Relaxed structures: PbCd3S4

In PbCd3S4, one S atom in 16 (next to 3 Cd) was replaced by N, Cl or Se. All runs used one cell of 32 atoms, in which the atoms and the lattice relaxed.

N substituting for S (next to 3 Cd) in PbCd3S4 (Cm), 1 in 16, spin-polarized, relaxed in r2SCAN:
32
Lattice="3.6444 -4.2254 -5.8774 3.6444 4.2254 -5.8774 9.1881 0 11.7319" pbc="T T T"
Cd 8.849 0 -8.408
Pb 5.265 0 -7.411
N 7.531 0 -6.621
Cd 7.627 -1.882 -5.435
Cd 7.627 1.882 -5.435
Cd 11.123 0 -4.807
S 5.331 -2.153 -4.114
S 5.331 2.153 -4.114
Cd 5.431 0 -2.768
S 7.735 0 -1.612
Pb 9.405 -2.16 -1.376
Pb 9.405 2.16 -1.376
Pb 1.264 0 -1.204
S 4.074 0 -0.673
Cd 12.319 0 0.505
Cd 7.244 0 0.878
S 9.917 0 1.578
S 14.652 0 1.621
S 6.206 -2.138 1.79
S 6.206 2.138 1.79
Cd 10.226 -2.034 3.078
Cd 10.226 2.034 3.078
S 12.511 -1.928 4.25
S 12.511 1.928 4.25
S 3.886 0 4.405
S 8.697 -2.093 5.049
S 8.697 2.093 5.049
Cd 8.697 0 6.445
Cd 12.063 -2 6.755
Cd 12.063 2 6.755
S 6.368 0 7.634
S 10.89 0 7.778

N substituting for S (next to 3 Cd) in PbCd3S4 (Cm), 1 in 16, spin-polarized, relaxed in PBEsol:
32
Lattice="3.6269 -4.1808 -5.7927 3.6269 4.1808 -5.7927 9.0758 0 11.5203" pbc="T T T"
Cd 8.779 0 -8.272
Pb 5.227 0 -7.284
N 7.424 0 -6.548
Cd 7.586 -1.844 -5.354
Cd 7.586 1.844 -5.354
Cd 11.015 0 -4.753
S 5.292 -2.149 -4.078
S 5.292 2.149 -4.078
Cd 5.382 0 -2.765
S 7.672 0 -1.631
Pb 9.336 -2.133 -1.292
Pb 9.336 2.133 -1.292
Pb 1.288 0 -1.072
S 4.097 0 -0.645
Cd 12.218 0 0.422
Cd 7.081 0 0.81
S 9.827 0 1.454
S 14.506 0 1.556
S 6.141 -2.121 1.786
S 6.141 2.121 1.786
Cd 10.148 -2.007 2.949
Cd 10.148 2.007 2.949
S 12.389 -1.938 4.152
S 12.389 1.938 4.152
S 3.85 0 4.316
S 8.618 -2.064 4.894
S 8.618 2.064 4.894
Cd 8.633 0 6.298
Cd 11.918 -1.966 6.63
Cd 11.918 1.966 6.63
S 6.303 0 7.437
S 10.765 0 7.67

Cl substituting for S (next to 3 Cd) in PbCd3S4 (Cm), 1 in 16, relaxed in r2SCAN:
32
Lattice="3.7791 -4.2503 -5.8408 3.7791 4.2503 -5.8408 9.5253 0 11.6534" pbc="T T T"
Cd 9.634 0 -8.733
Pb 5.019 0 -7.252
Cl 8.179 0 -6.523
Cd 7.996 -2.302 -5.068
Cd 7.996 2.302 -5.068
Cd 11.489 0 -4.854
S 5.523 -2.096 -4.213
S 5.523 2.096 -4.213
Cd 5.756 0 -2.739
S 8.004 0 -1.566
Pb 9.811 -2.119 -1.29
Pb 1.194 0 -1.298
Pb 9.811 2.119 -1.29
S 4.107 0 -0.843
Cd 12.792 0 0.494
Cd 7.717 0 0.978
S 10.331 0 1.557
S 15.087 0 1.701
S 6.535 -2.122 1.814
S 6.535 2.122 1.814
Cd 10.499 -2.102 3.016
Cd 10.499 2.102 3.016
S 12.771 -2.04 4.22
S 12.771 2.04 4.22
S 4.225 0 4.278
S 8.955 -2.114 4.987
S 8.955 2.114 4.987
Cd 8.979 0 6.383
Cd 12.413 -2.078 6.757
Cd 12.413 2.078 6.757
S 6.544 0 7.456
S 11.231 0 7.653

Cl substituting for S (next to 3 Cd) in PbCd3S4 (Cm), 1 in 16, relaxed in PBEsol:
32
Lattice="3.7656 -4.2038 -5.7482 3.7656 4.2038 -5.7482 9.4154 0 11.4197" pbc="T T T"
Cd 9.59 0 -8.641
Pb 5.003 0 -7.056
Cl 8.127 0 -6.464
Cd 7.967 -2.28 -5.01
Cd 7.967 2.28 -5.01
Cd 11.377 0 -4.802
S 5.494 -2.069 -4.208
S 5.494 2.069 -4.208
Cd 5.728 0 -2.737
S 7.946 0 -1.57
Pb 9.74 -2.096 -1.213
Pb 1.184 0 -1.187
Pb 9.74 2.096 -1.213
S 4.075 0 -0.874
Cd 12.717 0 0.447
Cd 7.622 0 0.942
S 10.245 0 1.451
S 14.967 0 1.667
S 6.477 -2.099 1.798
S 6.477 2.099 1.798
Cd 10.414 -2.081 2.902
Cd 10.414 2.081 2.902
S 12.65 -2.025 4.106
S 12.65 2.025 4.106
S 4.181 0 4.179
S 8.87 -2.093 4.847
S 8.87 2.093 4.847
Cd 8.912 0 6.237
Cd 12.264 -2.05 6.609
Cd 12.264 2.05 6.609
S 6.468 0 7.251
S 11.113 0 7.526

Se substituting for S (next to 3 Cd) in PbCd3S4 (Cm), 1 in 16, relaxed in r2SCAN:
32
Lattice="3.7585 -4.2826 -5.7943 3.7585 4.2826 -5.7943 9.435 0 11.5361" pbc="T T T"
Cd 9.497 0 -8.63
Pb 4.95 0 -7.058
Se 7.924 0 -6.57
Cd 7.97 -2.19 -5.141
Cd 7.97 2.19 -5.141
Cd 11.338 0 -4.943
S 5.485 -2.127 -4.186
S 5.485 2.127 -4.186
Cd 5.684 0 -2.751
S 7.99 0 -1.645
Pb 9.76 -2.138 -1.306
Pb 1.276 0 -1.302
Pb 9.76 2.138 -1.306
S 4.189 0 -0.74
Cd 12.66 0 0.582
Cd 7.619 0 0.877
S 10.213 0 1.616
S 6.541 -2.136 1.78
S 14.955 0 1.767
S 6.541 2.136 1.78
Cd 10.374 -2.153 3.014
Cd 10.374 2.153 3.014
S 12.675 -2.18 4.131
S 4.255 0 4.129
S 12.675 2.18 4.131
S 8.894 -2.14 5.034
S 8.894 2.14 5.034
Cd 8.908 0 6.382
Cd 12.296 -2.163 6.654
Cd 12.296 2.163 6.654
S 6.438 0 7.382
S 11.236 0 7.524

Se substituting for S (next to 3 Cd) in PbCd3S4 (Cm), 1 in 16, relaxed in PBEsol:
32
Lattice="3.7392 -4.2333 -5.7059 3.7392 4.2333 -5.7059 9.3418 0 11.3309" pbc="T T T"
Cd 9.459 0 -8.544
Pb 4.92 0 -6.865
Se 7.874 0 -6.516
Cd 7.945 -2.165 -5.086
Cd 7.945 2.165 -5.086
Cd 11.223 0 -4.875
S 5.455 -2.1 -4.183
S 5.455 2.1 -4.183
Cd 5.662 0 -2.748
S 7.929 0 -1.633
Pb 9.685 -2.113 -1.216
Pb 1.268 0 -1.197
Pb 9.685 2.113 -1.216
S 4.152 0 -0.774
Cd 12.584 0 0.539
Cd 7.531 0 0.861
S 10.135 0 1.523
S 14.826 0 1.75
S 6.479 -2.111 1.777
S 6.479 2.111 1.777
Cd 10.302 -2.128 2.918
Cd 10.302 2.128 2.918
S 12.566 -2.153 4.041
S 12.566 2.153 4.041
S 4.214 0 4.052
S 8.814 -2.114 4.907
S 8.814 2.114 4.907
Cd 8.851 0 6.254
Cd 12.157 -2.139 6.535
Cd 12.157 2.139 6.535
S 6.378 0 7.201
S 11.126 0 7.421
